Relaxed structures: TaZrCN

Films of TaZrCN with (110) faces were cut to different thicknesses. Each has the bulk's composition, and bare surfaces. Indices refer to the conventional cell of the ordered crystal (P4/mmm). The in-plane lattice was held at the bulk's, and all atoms relaxed.

The (110) surface of TaZrCN (P4/mmm), 4.5 Å film, relaxed in PBEsol (Quantum ESPRESSO):
8
Lattice="4.5291 0 0 0 4.4795 0 0 0 15.2398" pbc="T T F"
C 0 2.24 6.445
Zr 2.265 2.24 6.504
N 2.265 0 6.578
Ta 0 0 6.655
Ta 0 2.24 8.585
Zr 2.265 0 8.736
N 2.265 2.24 8.662
C 0 0 8.794

The (110) surface of TaZrCN (P4/mmm), 6.7 Å film, relaxed in PBEsol (Quantum ESPRESSO):
12
Lattice="4.5291 0 0 0 4.4795 0 0 0 17.4796" pbc="T T F"
N 2.265 0 6.44
C 0 2.24 6.407
Zr 2.265 2.24 6.578
Ta 0 0 6.671
C 0 0 8.74
Zr 2.265 0 8.74
Ta 0 2.24 8.74
N 2.265 2.24 8.74
Ta 0 0 10.809
Zr 2.265 2.24 10.901
N 2.265 0 11.039
C 0 2.24 11.072

The (110) surface of TaZrCN (P4/mmm), 9.0 Å film, relaxed in PBEsol (Quantum ESPRESSO):
16
Lattice="4.5291 0 0 0 4.4795 0 0 0 19.7193" pbc="T T F"
C 0 2.24 6.432
N 2.265 0 6.483
Zr 2.265 2.24 6.573
Ta 0 0 6.661
C 0 0 8.695
N 2.265 2.24 8.677
Zr 2.265 0 8.797
Ta 0 2.24 8.8
Ta 0 0 10.919
Zr 2.265 2.24 10.922
N 2.265 0 11.043
C 0 2.24 11.024
Zr 2.265 0 13.146
Ta 0 2.24 13.058
N 2.265 2.24 13.236
C 0 0 13.288
